Trigonal HfZr2Ti2O10 from first principles

The starting structure is that of ZrO2 (Fm-3m), with 1/5 of the Zr replaced by Hf and 2/5 of the Zr replaced by Ti in one ordered arrangement.

How was it computed?
PBE: plane-wave DFT (VASP), gave the structure
MACE-MPA-0: machine-learned potential, relaxed for itself

Computing times, on virtual CPUs of a shared server
Method | k-points | One run
PBE (VASP) | 10×10×10 | 3.9 min on 8 CPUs
MACE-MPA-0 | n/a | under 1 s on 1 CPU
One run is the wall time to compute the 15-atom cell from scratch, at fixed geometry with those k-points, plus any analysis of its bands, orbitals and charges, which differs between methods.

A machine-learned potential finds that this structure, once disturbed, distorts and gains at least 102 meV per atom.

What does the calculation predict?
Property | PBE | MACE-MPA-0
Band gap (eV) | 1.70 | n/a
Formation energy (eV/atom) | −3.140 | −3.273
Volume per atom (Å³) | 10.43 | 10.52
Harmonic-mean electron mass (m_e) | 1.529 | n/a
Harmonic-mean hole mass (m_e) | 0.73 | n/a

In PBE the gap is indirect; the valence edge is mainly O p; the conduction edge is mainly Ti d.

What is known of its stability?
At 0 K, MACE-MPA-0 finds it unstable, with imaginary vibration at the zone centre (down to 93i cm⁻¹).

Where are the atoms?
The crystal is trigonal (R-3m). Its primitive cell in POSCAR format:
HfZr2Ti2O10
1.0
1.7799 3.0829 0
-1.7799 3.0829 0
0 -2.0552 14.2581
O Ti Zr Hf
10 2 2 1
Direct
0.0535 0.0535 0.1606
0.7533 0.7533 0.26
0.4492 0.4492 0.3476
0.1494 0.1494 0.4483
0.8506 0.8506 0.5517
0.5508 0.5508 0.6524
0.2467 0.2467 0.74
0.9465 0.9465 0.8394
0.6489 0.6489 0.9467
0.3511 0.3511 0.0533
0.1013 0.1013 0.3038
0.8987 0.8987 0.6962
0.7024 0.7024 0.1071
0.2976 0.2976 0.8929
0.5 0.5 0.5

Hf has 8 O at 2.17 to 2.18 Å; Zr has 8 O at 2.18 to 2.29 Å; Ti has 8 O at 2.04 to 2.15 Å.